Relaxed structures: HfZrO4

In HfZrO4, every Zr atom was replaced by Ti or Ta. Each began in the structure of HfZrO4, and the atoms and the lattice relaxed within its symmetry.

HfTaO4 (P-4m2), relaxed in PBEsol (VASP):
{"group": "P-4m2", "cell": {"a": 3.549, "c": 5.015}, "sites": [["Hf", "1a", 0, 0, 0], ["O", "2g", 0, 0.5, 0.2959], ["O", "2g", 0, 0.5, 0.787], ["Ta", "1c", 0.5, 0.5, 0.5]]}
